Relaxed structures: LiLa2C3O9F

In LiLa2C3O9F, a fraction x of the La atoms was replaced by Y. Every composition used one cell of 16 atoms with 2 of these sites, and the atoms and the lattice relaxed.

LiLa2C3O9F (P-6m2), relaxed in vdW-DF2 (SIESTA):
{"group": "P-6m2", "cell": {"a": 5.174, "c": 8.715}, "sites": [["C", "1f", "2/3", "1/3", 0.5], ["C", "2h", "1/3", "2/3", 0.1785], ["F", "1a", 0, 0, 0], ["La", "2g", 0, 0, 0.2707], ["Li", "1e", "2/3", "1/3", 0], ["O", "3k", 0.3718, 0.1859, 0.5], ["O", "6n", 0.0379, 0.5189, 0.1826]]}

LiLaYC3O9F (P3m1), relaxed in PBEsol (our DFT code):
{"group": "P3m1", "cell": {"a": 4.959, "c": 8.246}, "sites": [["C", "1a", 0, 0, 0.4863], ["C", "1c", "2/3", "1/3", 0.1881], ["C", "1c", "2/3", "1/3", 0.818], ["F", "1b", "1/3", "2/3", 0.0111], ["La", "1b", "1/3", "2/3", 0.7271], ["Li", "1a", 0, 0, 0.0177], ["O", "3d", 0.1499, 0.2998, 0.4873], ["O", "3d", 0.3672, 0.1836, 0.8145], ["O", "3d", 0.3675, 0.1837, 0.1916], ["Y", "1b", "1/3", "2/3", 0.2715]]}

LiLaYC3O9F (P3m1), relaxed in LDA (GPAW):
{"group": "P3m1", "cell": {"a": 4.901, "c": 8.116}, "sites": [["C", "1a", 0, 0, 0.4853], ["C", "1c", "2/3", "1/3", 0.1879], ["C", "1c", "2/3", "1/3", 0.8203], ["F", "1b", "1/3", "2/3", 0.0112], ["La", "1b", "1/3", "2/3", 0.7266], ["Li", "1a", 0, 0, 0.0149], ["O", "3d", 0.1507, 0.3015, 0.4864], ["O", "3d", 0.3651, 0.1825, 0.8165], ["O", "3d", 0.3654, 0.1827, 0.1914], ["Y", "1b", "1/3", "2/3", 0.2709]]}

LiLaYC3O9F (P3m1), relaxed in vdW-DF2 (SIESTA):
{"group": "P3m1", "cell": {"a": 5.087, "c": 8.464}, "sites": [["C", "1a", 0, 0, 0.4857], ["C", "1c", "2/3", "1/3", 0.1851], ["C", "1c", "2/3", "1/3", 0.8217], ["F", "1b", "1/3", "2/3", 0.0113], ["La", "1b", "1/3", "2/3", 0.7284], ["Li", "1a", 0, 0, 0.017], ["O", "3d", 0.1499, 0.2998, 0.4867], ["O", "3d", 0.3669, 0.1834, 0.8175], ["O", "3d", 0.3673, 0.1837, 0.1892], ["Y", "1b", "1/3", "2/3", 0.2706]]}

LiY2C3O9F (P-6m2), relaxed in PBEsol (our DFT code):
{"group": "P-6m2", "cell": {"a": 4.878, "c": 7.994}, "sites": [["C", "1f", "2/3", "1/3", 0.5], ["C", "2h", "1/3", "2/3", 0.189], ["F", "1a", 0, 0, 0], ["Li", "1e", "2/3", "1/3", 0], ["O", "3k", 0.3621, 0.181, 0.5], ["O", "6n", 0.0298, 0.5149, 0.1925], ["Y", "2g", 0, 0, 0.2722]]}

LiY2C3O9F (P-6m2), relaxed in LDA (Quantum ESPRESSO):
{"group": "P-6m2", "cell": {"a": 4.825, "c": 7.872}, "sites": [["C", "1f", "2/3", "1/3", 0.5], ["C", "2h", "1/3", "2/3", 0.1878], ["F", "1a", 0, 0, 0], ["Li", "1e", "2/3", "1/3", 0], ["O", "3k", 0.3606, 0.1803, 0.5], ["O", "6n", 0.0279, 0.5139, 0.1915], ["Y", "2g", 0, 0, 0.2721]]}

LiY2C3O9F (P-6m2), relaxed in vdW-DF2 (SIESTA):
{"group": "P-6m2", "cell": {"a": 4.997, "c": 8.199}, "sites": [["C", "1f", "2/3", "1/3", 0.5], ["C", "2h", "1/3", "2/3", 0.1861], ["F", "1a", 0, 0, 0], ["Li", "1e", "2/3", "1/3", 0], ["O", "3k", 0.3618, 0.1809, 0.5], ["O", "6n", 0.0295, 0.5147, 0.1904], ["Y", "2g", 0, 0, 0.2714]]}
